Relaxed structures: CdZnSSe

In CdZnSSe, one Se atom in 8 (next to 1 Cd and 3 Zn) was replaced by P or Sb. All runs used one cell of 32 atoms, in which the atoms and the lattice relaxed.

CdZnSSe (P3m1), relaxed in LDA (VASP):
{"group": "P3m1", "cell": {"a": 3.987, "c": 13.255}, "sites": [["Cd", "1a", 0, 0, 0.7368], ["Cd", "1b", "1/3", "2/3", 0.016], ["S", "1a", 0, 0, 0.0854], ["S", "1b", "1/3", "2/3", 0.3077], ["Se", "1a", 0, 0, 0.5417], ["Se", "1b", "1/3", "2/3", 0.821], ["Zn", "1a", 0, 0, 0.2585], ["Zn", "1b", "1/3", "2/3", 0.4812]]}

P substituting for Se (next to 1 Cd and 3 Zn) in CdZnSSe (P3m1), 1 in 8, relaxed in LDA (VASP):
{"group": "P3m1", "cell": {"a": 7.909, "c": 13.308}, "sites": [["Cd", "1a", 0, 0, 0.2775], ["Cd", "1b", "1/3", "2/3", 0.9855], ["Cd", "3d", 0.3337, 0.1668, 0.9837], ["Cd", "3d", 0.5017, 0.0035, 0.2654], ["P", "1a", 0, 0, 0.4591], ["S", "1a", 0, 0, 0.9134], ["S", "1b", "1/3", "2/3", 0.6898], ["S", "3d", 0.0009, 0.5004, 0.9133], ["S", "3d", 0.3339, 0.167, 0.6914], ["Se", "1b", "1/3", "2/3", 0.18], ["Se", "3d", 0.3272, 0.1636, 0.1782], ["Se", "3d", 0.5017, 0.0035, 0.4584], ["Zn", "1a", 0, 0, 0.7405], ["Zn", "1b", "1/3", "2/3", 0.516], ["Zn", "3d", 0.0001, 0.5, 0.7402], ["Zn", "3d", 0.3159, 0.1579, 0.5178]]}

Sb substituting for Se (next to 1 Cd and 3 Zn) in CdZnSSe (P3m1), 1 in 8, spin-polarized, relaxed in LDA (VASP):
{"group": "P3m1", "cell": {"a": 7.976, "c": 13.396}, "sites": [["Cd", "1a", 0, 0, 0.2519], ["Cd", "1b", "1/3", "2/3", 0.9909], ["Cd", "3d", 0.3356, 0.1678, 0.9806], ["Cd", "3d", 0.5023, 0.0047, 0.2637], ["S", "1a", 0, 0, 0.9138], ["S", "1b", "1/3", "2/3", 0.6908], ["S", "3d", 0.0051, 0.5026, 0.9148], ["S", "3d", 0.3365, 0.1682, 0.6958], ["Sb", "1a", 0, 0, 0.4501], ["Se", "1b", "1/3", "2/3", 0.1841], ["Se", "3d", 0.3385, 0.1692, 0.1736], ["Se", "3d", 0.5005, 0.001, 0.458], ["Zn", "1a", 0, 0, 0.742], ["Zn", "1b", "1/3", "2/3", 0.5186], ["Zn", "3d", 0.0025, 0.5012, 0.7437], ["Zn", "3d", 0.3409, 0.1704, 0.5247]]}
